Crystal record: HoNi9In2 (P4/mbm)

The starting structure is Materials Project mp-1190749.

VASP relaxed the atoms and the lattice in PBE, with PBE PAW potentials (Ni_pv, In_d, Ho_3), a 520 eV cutoff, Gaussian smearing of 0.1 eV and 3×3×6 k-points along the computed cell's own vectors. The spins are collinear and spin–orbit coupling is left out, so no moment has an orbital part. An atom's moment is the part within a sphere round it, so the atoms' moments needn't add up to the cell's.

Computing times, on virtual CPUs of a shared Intel Xeon server
Method | k-points | Work | Runs | Total CPU time
PBE (VASP) | 3×3×6 | 1 cell of 24 atoms, relaxed | 2 | 1.7 h
A total includes any relaxation, mostly from another method's geometry, and further runs for band edges, spin states, other properties or references, whose cells and meshes can differ.

The 4f electrons of Ho are frozen in the core, as in Ho³⁺, so no computed moment includes theirs. By Hund's rules the free ion has 10 μB, from spin and orbit together, and a crystal's field can lower that. The PBE formation energy is against the pure elements, each relaxed by the same method, and has no fitted corrections. In a test on known compounds, such values lay typically 0.05 eV per atom from measured enthalpies, and over 0.18 in one case of ten. It doesn't show whether the crystal is stable against other compounds.

Property | Method and value
Net spin moment of the 24-atom cell, without the 4f electrons of Ho | PBE gives 2.84 μB
Formation energy | PBE gives −0.220 eV/atom
Volume | PBE gives 13.56 Å³ per atom

In PBE the state given has parallel spins, and no gap or one of under 0.1 eV. Its spins started with sizes of 1.5 μB on Ni. The crystal was relaxed from a start with parallel spins. No other order was tried, so the true one is left open. The relaxation kept the symmetry of the atoms and their starting spins. Any distortions of under 0.02 Å were then averaged out.

The crystal is tetragonal (P4/mbm). Its 24-atom cell in POSCAR format:
HoNi9In2
1.0
8.2131 0 0
0 8.2131 0
0 0 4.8253
Ni In Ho
18 4 2
Direct
0 0.5 0.5
0.5 0 0.5
0.5637 0.7055 0.5
0.4363 0.2945 0.5
0.9363 0.2055 0.5
0.0637 0.7945 0.5
0.7055 0.4363 0.5
0.2945 0.5637 0.5
0.2055 0.0637 0.5
0.7945 0.9363 0.5
0.3234 0.8234 0.7516
0.6766 0.1766 0.7516
0.1766 0.3234 0.7516
0.8234 0.6766 0.7516
0.6766 0.1766 0.2484
0.3234 0.8234 0.2484
0.8234 0.6766 0.2484
0.1766 0.3234 0.2484
0.1248 0.6248 0
0.8752 0.3752 0
0.3752 0.1248 0
0.6248 0.8752 0
0.5 0.5 0
0 0 0

Spin moments in μB, without the 4f electrons of Ho, in the same order of atoms:
PBE: 0.13 0.13 0.21 0.21 0.21 0.21 0.21 0.21 0.21 0.21 0.15 0.15 0.15 0.15 0.15 0.15 0.15 0.15 0.00 0.00 0.00 0.00 −0.04 −0.04